Computed properties of Ag2BiGaSe4 (P1)

Ag2BiGaSe4 was derived from Ag2BiInSe4 (C2/m) by replacing In by Ga, then rearranging the Ag and Ga atoms into a pattern of space group P1.

How was it computed?
Structure relaxed by r2SCAN in the program VASP. Also run on that structure: MS-PBEl (VASP). Relaxed separately: PBEsol (VASP).

Computing times, on virtual CPUs of a shared Intel Xeon server
Method | k-points | One run
r2SCAN (VASP) | 5×5×5 | not given
r2SCAN (GPAW) | 5×5×5 | 13 min on 8 CPUs
PBEsol (VASP) | 5×5×5 | not given
MS-PBEl (VASP) | 5×5×5 | not given
One run is the wall time to compute the 16-atom cell from scratch, at fixed geometry with those k-points, plus any analysis of its bands, orbitals and charges, which differs between methods.

A machine-learned potential finds that this structure, once disturbed, distorts and gains at least 17 meV per atom. MS-PBEl is a meta-GGA “made simple”, meant for molecules on metals. The density of states is a broadened average over interpolated bands, and can be 20% or more from the value at the Fermi level itself.

What does the calculation predict?
Formation energy (eV/atom): r2SCAN gives −0.318, PBEsol gives −0.256
Volume per atom (Å³): r2SCAN gives 22.62, PBEsol gives 21.66
Density of states within 0.4 eV of E_F (states/eV per atom): r2SCAN gives 0.13, PBEsol gives 0.24, MS-PBEl gives 0.18

It has no band gap in r2SCAN, and the states at the Fermi level are mainly Se p and Ag d. The machine-learned potential PET-MAD-S 1.6 has no result, as it relaxes the crystal to another structure.

What is known of its stability?
In r2SCAN another ordering, of space group P-1, lies 74 meV/atom lower.

Where are the atoms?
The crystal is triclinic (P1). Its primitive cell in extended XYZ format, in Å:
16
Lattice="6.5148 2.0663 0.0132 0.0265 8.1767 -0.0076 -1.2053 -4.0992 6.8011" pbc="T T T"
Se 1.252 0.241 2.66
Se 1.203 3.858 2.596
Se 4.287 6.014 4.095
Se 4.252 2.176 4.005
Se 4.541 8.327 0.932
Se 4.575 4.078 0.959
Se 0.702 -1.98 6.058
Se 0.596 2.008 5.851
Ag 2.545 0.013 5.084
Ag 2.514 4.039 5.114
Ag 2.798 6.164 1.756
Ag 5.901 8.162 3.414
Ga 2.861 2.009 1.736
Ga 5.903 4.097 3.424
Bi 5.274 6.126 6.779
Bi 0.026 4.062 -0.004